Relaxed structures: MgCdTe2

Superlattices of MgCdTe2 and MgZnTe2 were built with (001) interfaces. Each has n planes of Cd and then n of Zn, and n was varied. Each stands free: its atoms and lattice relaxed, so the two kinds of layer share one in-plane lattice. The two pure crystals are given unstrained, in the same structure.

MgCdTe2 (P-4m2), relaxed in PBE (CP2K):
{"group": "P-4m2", "cell": {"a": 4.678, "c": 6.587}, "sites": [["Cd", "1c", 0.5, 0.5, 0.5], ["Mg", "1a", 0, 0, 0], ["Te", "2g", 0, 0.5, 0.245]]}

Mg2ZnCdTe4 (P-4m2), 1 + 1 superlattice, relaxed in PBE (CP2K):
{"group": "P-4m2", "cell": {"a": 4.588, "c": 13.019}, "sites": [["Cd", "1c", 0.5, 0.5, 0.5], ["Mg", "2e", 0, 0, 0.2439], ["Te", "2g", 0, 0.5, 0.3692], ["Te", "2g", 0, 0.5, 0.8856], ["Zn", "1b", 0.5, 0.5, 0]]}

Mg2ZnCdTe4 (P-4m2), 2 + 2 superlattice, relaxed in PBEsol (VASP):
{"group": "P-4m2", "cell": {"a": 4.487, "c": 25.582}, "sites": [["Cd", "2f", 0.5, 0.5, 0.3706], ["Mg", "1a", 0, 0, 0], ["Mg", "1d", 0, 0, 0.5], ["Mg", "2e", 0, 0, 0.2413], ["Te", "2g", 0, 0.5, 0.0642], ["Te", "2g", 0, 0.5, 0.305], ["Te", "2g", 0, 0.5, 0.5638], ["Te", "2g", 0, 0.5, 0.823], ["Zn", "2f", 0.5, 0.5, 0.1206]]}

Mg2ZnCdTe4 (P-4m2), 3 + 3 superlattice, relaxed in PBEsol (VASP):
{"group": "P-4m2", "cell": {"a": 4.493, "c": 38.295}, "sites": [["Cd", "1c", 0.5, 0.5, 0.5], ["Cd", "2f", 0.5, 0.5, 0.3274], ["Mg", "2e", 0, 0, 0.0804], ["Mg", "2e", 0, 0, 0.2412], ["Mg", "2e", 0, 0, 0.4137], ["Te", "2g", 0, 0.5, 0.1232], ["Te", "2g", 0, 0.5, 0.2837], ["Te", "2g", 0, 0.5, 0.4562], ["Te", "2g", 0, 0.5, 0.6288], ["Te", "2g", 0, 0.5, 0.8017], ["Te", "2g", 0, 0.5, 0.9624], ["Zn", "1b", 0.5, 0.5, 0], ["Zn", "2f", 0.5, 0.5, 0.1608]]}
